Relaxed structures: Mg3Y3IrZn2

Films of Mg3Y3IrZn2 with (10-10) faces were cut to different thicknesses. Each has the bulk's composition, and bare surfaces. Indices refer to the conventional cell of the ordered crystal (P-62m). The in-plane lattice was held at the bulk's, and all atoms relaxed.

Mg3Y3IrZn2 (P-62m), relaxed in PBEsol:
{"group": "P-62m", "cell": {"a": 7.125, "c": 4.406}, "sites": [["Ir", "1b", 0, 0, 0.5], ["Mg", "3f", 0, 0.7626, 0], ["Y", "3g", 0, 0.4024, 0.5], ["Zn", "2c", "1/3", "2/3", 0]]}

The (10-10) surface of Mg3Y3IrZn2 (P-62m), 6.2 Å film, relaxed in r2SCAN:
9
Lattice="7.2475 0 0 0 4.3882 0 0 0 17.9675" pbc="T T F"
Y 2.136 0 6.619
Zn 0.036 2.194 7.004
Mg 4.536 2.194 7.491
Ir 3.523 0 8.984
Y 6.479 0 8.984
Mg 1.947 2.194 8.984
Mg 4.536 2.194 10.476
Zn 0.036 2.194 10.964
Y 2.136 0 11.348

The (10-10) surface of Mg3Y3IrZn2 (P-62m), 6.2 Å film, relaxed in PBEsol:
9
Lattice="7.1249 0 0 0 4.4058 0 0 0 17.9675" pbc="T T F"
Y 2.078 0 6.662
Zn 0.041 2.203 7.017
Mg 4.46 2.203 7.486
Ir 3.481 0 8.984
Y 6.388 0 8.984
Mg 1.91 2.203 8.984
Mg 4.46 2.203 10.481
Zn 0.041 2.203 10.951
Y 2.078 0 11.306

The (10-10) surface of Mg3Y3IrZn2 (P-62m), 12.3 Å film, relaxed in r2SCAN:
18
Lattice="7.2475 0 0 0 4.3882 0 0 0 24.138" pbc="T T F"
Y 2.187 0 6.55
Zn 0.045 2.194 6.941
Mg 4.546 2.194 7.478
Ir 3.54 0 8.885
Y 6.518 0 8.933
Mg 1.924 2.194 8.96
Mg 4.48 2.194 10.423
Zn 7.227 2.194 11.028
Y 2.148 0 11.443
Y 5.771 0 12.695
Zn 3.603 2.194 13.11
Mg 0.856 2.194 13.715
Y 2.894 0 15.205
Mg 5.548 2.194 15.178
Ir 7.163 0 15.253
Mg 0.922 2.194 16.66
Zn 3.669 2.194 17.197
Y 5.811 0 17.588

The (10-10) surface of Mg3Y3IrZn2 (P-62m), 12.3 Å film, relaxed in PBEsol:
18
Lattice="7.1249 0 0 0 4.4058 0 0 0 24.138" pbc="T T F"
Y 2.125 0 6.641
Zn 0.038 2.203 7.013
Mg 4.458 2.203 7.511
Ir 3.484 0 8.943
Y 6.42 0 8.981
Mg 1.881 2.203 9.02
Mg 4.418 2.203 10.446
Zn 7.117 2.203 11.05
Y 2.122 0 11.467
Y 5.684 0 12.671
Zn 3.554 2.203 13.088
Mg 0.855 2.203 13.692
Mg 5.443 2.203 15.118
Y 2.857 0 15.157
Ir 7.047 0 15.195
Mg 0.896 2.203 16.627
Zn 3.6 2.203 17.125
Y 5.687 0 17.497

The (10-10) surface of Mg3Y3IrZn2 (P-62m), 18.5 Å film, relaxed in r2SCAN:
27
Lattice="7.2475 0 0 0 4.3882 0 0 0 30.3085" pbc="T T F"
Y 2.185 0 6.503
Zn 0.045 2.194 6.908
Mg 4.546 2.194 7.411
Ir 3.546 0 8.819
Y 6.506 0 8.872
Mg 1.928 2.194 8.91
Mg 4.476 2.194 10.364
Zn 7.222 2.194 10.951
Y 2.144 0 11.406
Y 5.797 0 12.644
Zn 3.623 2.194 13.043
Mg 0.859 2.194 13.675
Ir 0 0 15.154
Y 2.915 0 15.154
Mg 5.547 2.194 15.154
Mg 0.859 2.194 16.634
Zn 3.623 2.194 17.266
Y 5.797 0 17.665
Y 2.144 0 18.903
Zn 7.222 2.194 19.358
Mg 4.476 2.194 19.945
Y 6.506 0 21.436
Mg 1.928 2.194 21.398
Ir 3.546 0 21.49
Mg 4.546 2.194 22.897
Zn 0.045 2.194 23.4
Y 2.185 0 23.805

The (10-10) surface of Mg3Y3IrZn2 (P-62m), 18.5 Å film, relaxed in PBEsol:
27
Lattice="7.1249 0 0 0 4.4058 0 0 0 30.3085" pbc="T T F"
Y 2.119 0 6.644
Zn 0.034 2.203 7.027
Mg 4.455 2.203 7.5
Ir 3.485 0 8.933
Y 6.41 0 8.976
Mg 1.88 2.203 9.022
Mg 4.413 2.203 10.439
Zn 7.109 2.203 11.031
Y 2.114 0 11.476
Y 5.702 0 12.675
Zn 3.57 2.203 13.079
Mg 0.855 2.203 13.688
Ir 0.004 0 15.154
Y 2.883 0 15.154
Mg 5.446 2.203 15.154
Mg 0.855 2.203 16.62
Zn 3.57 2.203 17.229
Y 5.702 0 17.634
Y 2.114 0 18.832
Zn 7.109 2.203 19.277
Mg 4.413 2.203 19.87
Y 6.41 0 21.333
Mg 1.88 2.203 21.287
Ir 3.485 0 21.375
Mg 4.455 2.203 22.809
Zn 0.034 2.203 23.281
Y 2.119 0 23.665
